Relaxed structures: ThZrTiO6

A uniaxial stress strained ThZrTiO6 along [100]. Positive strain is tensile. Indices refer to the conventional cell of the ordered crystal (Cm). The atoms and the rest of the lattice relaxed, so that the only stress is the imposed one.

ThZrTiO6 (Cm), relaxed in r2SCAN+rVV10:
{"group": "Cm", "cell": {"a": 10.252, "b": 3.889, "c": 7.124, "beta": 119.73}, "sites": [["O", "2a", 0.0325, 0, 0.6947], ["O", "2a", 0.1431, 0.5, 0.0876], ["O", "2a", 0.2267, 0.5, 0.6108], ["O", "2a", 0.2701, 0, 0.4068], ["O", "2a", 0.344, 0, 0.8922], ["O", "2a", 0.4868, 0.5, 0.3109], ["Th", "2a", 0.4941, 0.5, 0.9927], ["Ti", "2a", 0.179, 0, 0.6149], ["Zr", "2a", 0.3238, 0.5, 0.3894]]}

ThZrTiO6 (Cm), -1.6% uniaxial strain along [100], relaxed in HSE06:
{"group": "Cm", "cell": {"a": 10.093, "b": 3.901, "c": 7.127, "beta": 118.88}, "sites": [["O", "2a", 0.0314, 0, 0.6931], ["O", "2a", 0.1428, 0.5, 0.0933], ["O", "2a", 0.2253, 0.5, 0.6105], ["O", "2a", 0.2735, 0, 0.411], ["O", "2a", 0.3437, 0, 0.886], ["O", "2a", 0.4874, 0.5, 0.3104], ["Th", "2a", 0.4931, 0.5, 0.9913], ["Ti", "2a", 0.1797, 0, 0.6135], ["Zr", "2a", 0.3231, 0.5, 0.3908]]}

ThZrTiO6 (Cm), -1.6% uniaxial strain along [100], relaxed in PBEsol:
{"group": "Cm", "cell": {"a": 10.103, "b": 3.893, "c": 7.105, "beta": 119.35}, "sites": [["O", "2a", 0.0317, 0, 0.6944], ["O", "2a", 0.1424, 0.5, 0.0879], ["O", "2a", 0.2278, 0.5, 0.6134], ["O", "2a", 0.2698, 0, 0.4056], ["O", "2a", 0.3447, 0, 0.892], ["O", "2a", 0.4869, 0.5, 0.3102], ["Th", "2a", 0.4937, 0.5, 0.9921], ["Ti", "2a", 0.1803, 0, 0.615], ["Zr", "2a", 0.3226, 0.5, 0.3895]]}

ThZrTiO6 (Cm), -1.6% uniaxial strain along [100], relaxed in r2SCAN:
{"group": "Cm", "cell": {"a": 10.116, "b": 3.911, "c": 7.142, "beta": 118.79}, "sites": [["O", "2a", 0.0307, 0, 0.6931], ["O", "2a", 0.1434, 0.5, 0.0912], ["O", "2a", 0.2249, 0.5, 0.6108], ["O", "2a", 0.2734, 0, 0.4102], ["O", "2a", 0.3435, 0, 0.8884], ["O", "2a", 0.4879, 0.5, 0.3105], ["Th", "2a", 0.4933, 0.5, 0.9915], ["Ti", "2a", 0.1799, 0, 0.6145], ["Zr", "2a", 0.3229, 0.5, 0.3897]]}

ThZrTiO6 (Cm), -1.6% uniaxial strain along [100], relaxed in r2SCAN+rVV10:
{"group": "Cm", "cell": {"a": 10.091, "b": 3.902, "c": 7.119, "beta": 118.84}, "sites": [["O", "2a", 0.0302, 0, 0.693], ["O", "2a", 0.1439, 0.5, 0.0886], ["O", "2a", 0.2253, 0.5, 0.6116], ["O", "2a", 0.2729, 0, 0.4094], ["O", "2a", 0.3431, 0, 0.891], ["O", "2a", 0.4886, 0.5, 0.3111], ["Th", "2a", 0.4932, 0.5, 0.9914], ["Ti", "2a", 0.18, 0, 0.6152], ["Zr", "2a", 0.3227, 0.5, 0.3888]]}

ThZrTiO6 (Cm), -0.8% uniaxial strain along [100], relaxed in HSE06:
{"group": "Cm", "cell": {"a": 10.175, "b": 3.895, "c": 7.129, "beta": 119.32}, "sites": [["O", "2a", 0.0325, 0, 0.6939], ["O", "2a", 0.1424, 0.5, 0.0929], ["O", "2a", 0.226, 0.5, 0.6101], ["O", "2a", 0.272, 0, 0.4096], ["O", "2a", 0.3441, 0, 0.8865], ["O", "2a", 0.4865, 0.5, 0.3103], ["Th", "2a", 0.4936, 0.5, 0.9921], ["Ti", "2a", 0.1792, 0, 0.6134], ["Zr", "2a", 0.3236, 0.5, 0.3911]]}

ThZrTiO6 (Cm), -0.8% uniaxial strain along [100], relaxed in PBEsol:
{"group": "Cm", "cell": {"a": 10.185, "b": 3.887, "c": 7.107, "beta": 119.81}, "sites": [["O", "2a", 0.0328, 0, 0.6954], ["O", "2a", 0.142, 0.5, 0.0873], ["O", "2a", 0.2286, 0.5, 0.6129], ["O", "2a", 0.2683, 0, 0.4043], ["O", "2a", 0.3451, 0, 0.8926], ["O", "2a", 0.4861, 0.5, 0.3101], ["Th", "2a", 0.4942, 0.5, 0.9928], ["Ti", "2a", 0.1797, 0, 0.6148], ["Zr", "2a", 0.3232, 0.5, 0.3898]]}

ThZrTiO6 (Cm), -0.8% uniaxial strain along [100], relaxed in r2SCAN:
{"group": "Cm", "cell": {"a": 10.198, "b": 3.905, "c": 7.144, "beta": 119.24}, "sites": [["O", "2a", 0.0318, 0, 0.6939], ["O", "2a", 0.143, 0.5, 0.0907], ["O", "2a", 0.2256, 0.5, 0.6104], ["O", "2a", 0.2719, 0, 0.4089], ["O", "2a", 0.344, 0, 0.889], ["O", "2a", 0.487, 0.5, 0.3104], ["Th", "2a", 0.4937, 0.5, 0.9922], ["Ti", "2a", 0.1794, 0, 0.6144], ["Zr", "2a", 0.3234, 0.5, 0.39]]}

ThZrTiO6 (Cm), -0.8% uniaxial strain along [100], relaxed in r2SCAN+rVV10:
{"group": "Cm", "cell": {"a": 10.173, "b": 3.896, "c": 7.121, "beta": 119.3}, "sites": [["O", "2a", 0.0314, 0, 0.6939], ["O", "2a", 0.1435, 0.5, 0.0881], ["O", "2a", 0.2261, 0.5, 0.6112], ["O", "2a", 0.2713, 0, 0.4079], ["O", "2a", 0.3436, 0, 0.8916], ["O", "2a", 0.4877, 0.5, 0.311], ["Th", "2a", 0.4937, 0.5, 0.9921], ["Ti", "2a", 0.1795, 0, 0.615], ["Zr", "2a", 0.3233, 0.5, 0.3892]]}

ThZrTiO6 (Cm), +0.8% uniaxial strain along [100], relaxed in HSE06:
{"group": "Cm", "cell": {"a": 10.339, "b": 3.882, "c": 7.135, "beta": 120.19}, "sites": [["O", "2a", 0.0346, 0, 0.6954], ["O", "2a", 0.1416, 0.5, 0.092], ["O", "2a", 0.2271, 0.5, 0.6092], ["O", "2a", 0.2696, 0, 0.4074], ["O", "2a", 0.3449, 0, 0.8876], ["O", "2a", 0.4848, 0.5, 0.31], ["Th", "2a", 0.4944, 0.5, 0.9935], ["Ti", "2a", 0.1783, 0, 0.6133], ["Zr", "2a", 0.3246, 0.5, 0.3916]]}

ThZrTiO6 (Cm), +0.8% uniaxial strain along [100], relaxed in PBEsol:
{"group": "Cm", "cell": {"a": 10.35, "b": 3.874, "c": 7.113, "beta": 120.68}, "sites": [["O", "2a", 0.035, 0, 0.697], ["O", "2a", 0.1411, 0.5, 0.0863], ["O", "2a", 0.2298, 0.5, 0.612], ["O", "2a", 0.2661, 0, 0.4022], ["O", "2a", 0.3459, 0, 0.8939], ["O", "2a", 0.4843, 0.5, 0.3097], ["Th", "2a", 0.4949, 0.5, 0.9939], ["Ti", "2a", 0.1787, 0, 0.6147], ["Zr", "2a", 0.3242, 0.5, 0.3902]]}

ThZrTiO6 (Cm), +0.8% uniaxial strain along [100], relaxed in r2SCAN:
{"group": "Cm", "cell": {"a": 10.362, "b": 3.892, "c": 7.15, "beta": 120.11}, "sites": [["O", "2a", 0.0339, 0, 0.6955], ["O", "2a", 0.1422, 0.5, 0.0898], ["O", "2a", 0.2268, 0.5, 0.6095], ["O", "2a", 0.2696, 0, 0.4067], ["O", "2a", 0.3448, 0, 0.8902], ["O", "2a", 0.4853, 0.5, 0.3101], ["Th", "2a", 0.4945, 0.5, 0.9935], ["Ti", "2a", 0.1784, 0, 0.6142], ["Zr", "2a", 0.3244, 0.5, 0.3905]]}

ThZrTiO6 (Cm), +0.8% uniaxial strain along [100], relaxed in r2SCAN+rVV10:
{"group": "Cm", "cell": {"a": 10.337, "b": 3.882, "c": 7.126, "beta": 120.17}, "sites": [["O", "2a", 0.0336, 0, 0.6955], ["O", "2a", 0.1426, 0.5, 0.0872], ["O", "2a", 0.2273, 0.5, 0.6104], ["O", "2a", 0.2689, 0, 0.4057], ["O", "2a", 0.3445, 0, 0.8928], ["O", "2a", 0.4859, 0.5, 0.3106], ["Th", "2a", 0.4945, 0.5, 0.9933], ["Ti", "2a", 0.1786, 0, 0.6149], ["Zr", "2a", 0.3243, 0.5, 0.3896]]}

ThZrTiO6 (Cm), +1.6% uniaxial strain along [100], relaxed in HSE06:
{"group": "Cm", "cell": {"a": 10.421, "b": 3.876, "c": 7.138, "beta": 120.62}, "sites": [["O", "2a", 0.0356, 0, 0.6961], ["O", "2a", 0.1412, 0.5, 0.0916], ["O", "2a", 0.2275, 0.5, 0.6087], ["O", "2a", 0.2687, 0, 0.4065], ["O", "2a", 0.3453, 0, 0.8882], ["O", "2a", 0.484, 0.5, 0.3099], ["Th", "2a", 0.4948, 0.5, 0.9941], ["Ti", "2a", 0.1778, 0, 0.6133], ["Zr", "2a", 0.3251, 0.5, 0.3917]]}

ThZrTiO6 (Cm), +1.6% uniaxial strain along [100], relaxed in PBEsol:
{"group": "Cm", "cell": {"a": 10.432, "b": 3.867, "c": 7.118, "beta": 121.11}, "sites": [["O", "2a", 0.036, 0, 0.6978], ["O", "2a", 0.1407, 0.5, 0.0858], ["O", "2a", 0.2302, 0.5, 0.6115], ["O", "2a", 0.2652, 0, 0.4015], ["O", "2a", 0.3464, 0, 0.8946], ["O", "2a", 0.4835, 0.5, 0.3095], ["Th", "2a", 0.4951, 0.5, 0.9945], ["Ti", "2a", 0.1782, 0, 0.6146], ["Zr", "2a", 0.3246, 0.5, 0.3903]]}

ThZrTiO6 (Cm), +1.6% uniaxial strain along [100], relaxed in r2SCAN:
{"group": "Cm", "cell": {"a": 10.445, "b": 3.885, "c": 7.153, "beta": 120.54}, "sites": [["O", "2a", 0.0349, 0, 0.6962], ["O", "2a", 0.1417, 0.5, 0.0894], ["O", "2a", 0.2273, 0.5, 0.609], ["O", "2a", 0.2687, 0, 0.4058], ["O", "2a", 0.3452, 0, 0.8908], ["O", "2a", 0.4845, 0.5, 0.3099], ["Th", "2a", 0.4948, 0.5, 0.994], ["Ti", "2a", 0.1779, 0, 0.6142], ["Zr", "2a", 0.3249, 0.5, 0.3906]]}

ThZrTiO6 (Cm), +1.6% uniaxial strain along [100], relaxed in r2SCAN+rVV10:
{"group": "Cm", "cell": {"a": 10.419, "b": 3.876, "c": 7.13, "beta": 120.6}, "sites": [["O", "2a", 0.0346, 0, 0.6963], ["O", "2a", 0.1421, 0.5, 0.0867], ["O", "2a", 0.2277, 0.5, 0.6099], ["O", "2a", 0.268, 0, 0.4049], ["O", "2a", 0.3449, 0, 0.8935], ["O", "2a", 0.4851, 0.5, 0.3104], ["Th", "2a", 0.4948, 0.5, 0.9938], ["Ti", "2a", 0.1781, 0, 0.6149], ["Zr", "2a", 0.3248, 0.5, 0.3897]]}

ThZrTiO6 (Cm), +1.6% uniaxial strain along [100], other dimensions held, relaxed in HSE06:
{"group": "Cm", "cell": {"a": 10.421, "b": 3.89, "c": 7.16, "beta": 120.13}, "sites": [["O", "2a", 0.0351, 0, 0.6953], ["O", "2a", 0.141, 0.5, 0.0951], ["O", "2a", 0.2265, 0.5, 0.6078], ["O", "2a", 0.2702, 0, 0.4084], ["O", "2a", 0.3454, 0, 0.8848], ["O", "2a", 0.4839, 0.5, 0.3093], ["Th", "2a", 0.4947, 0.5, 0.994], ["Ti", "2a", 0.1781, 0, 0.613], ["Zr", "2a", 0.325, 0.5, 0.3923]]}

ThZrTiO6 (Cm), +1.6% uniaxial strain along [100], other dimensions held, relaxed in PBEsol:
{"group": "Cm", "cell": {"a": 10.432, "b": 3.881, "c": 7.139, "beta": 120.66}, "sites": [["O", "2a", 0.0355, 0, 0.697], ["O", "2a", 0.1405, 0.5, 0.0893], ["O", "2a", 0.2293, 0.5, 0.6107], ["O", "2a", 0.2667, 0, 0.4034], ["O", "2a", 0.3464, 0, 0.8911], ["O", "2a", 0.4837, 0.5, 0.3093], ["Th", "2a", 0.4949, 0.5, 0.9942], ["Ti", "2a", 0.1783, 0, 0.614], ["Zr", "2a", 0.3246, 0.5, 0.3909]]}

ThZrTiO6 (Cm), +1.6% uniaxial strain along [100], other dimensions held, relaxed in r2SCAN:
{"group": "Cm", "cell": {"a": 10.445, "b": 3.899, "c": 7.174, "beta": 120.11}, "sites": [["O", "2a", 0.0346, 0, 0.6956], ["O", "2a", 0.1416, 0.5, 0.0926], ["O", "2a", 0.2263, 0.5, 0.6082], ["O", "2a", 0.27, 0, 0.4075], ["O", "2a", 0.3453, 0, 0.8876], ["O", "2a", 0.4844, 0.5, 0.3094], ["Th", "2a", 0.4948, 0.5, 0.994], ["Ti", "2a", 0.1782, 0, 0.6138], ["Zr", "2a", 0.3249, 0.5, 0.3912]]}

ThZrTiO6 (Cm), +1.6% uniaxial strain along [100], other dimensions held, relaxed in r2SCAN+rVV10:
{"group": "Cm", "cell": {"a": 10.419, "b": 3.889, "c": 7.15, "beta": 120.06}, "sites": [["O", "2a", 0.034, 0, 0.6955], ["O", "2a", 0.142, 0.5, 0.0905], ["O", "2a", 0.2266, 0.5, 0.6089], ["O", "2a", 0.2695, 0, 0.4069], ["O", "2a", 0.3449, 0, 0.8897], ["O", "2a", 0.4852, 0.5, 0.3101], ["Th", "2a", 0.4947, 0.5, 0.9936], ["Ti", "2a", 0.1783, 0, 0.6144], ["Zr", "2a", 0.3247, 0.5, 0.3903]]}
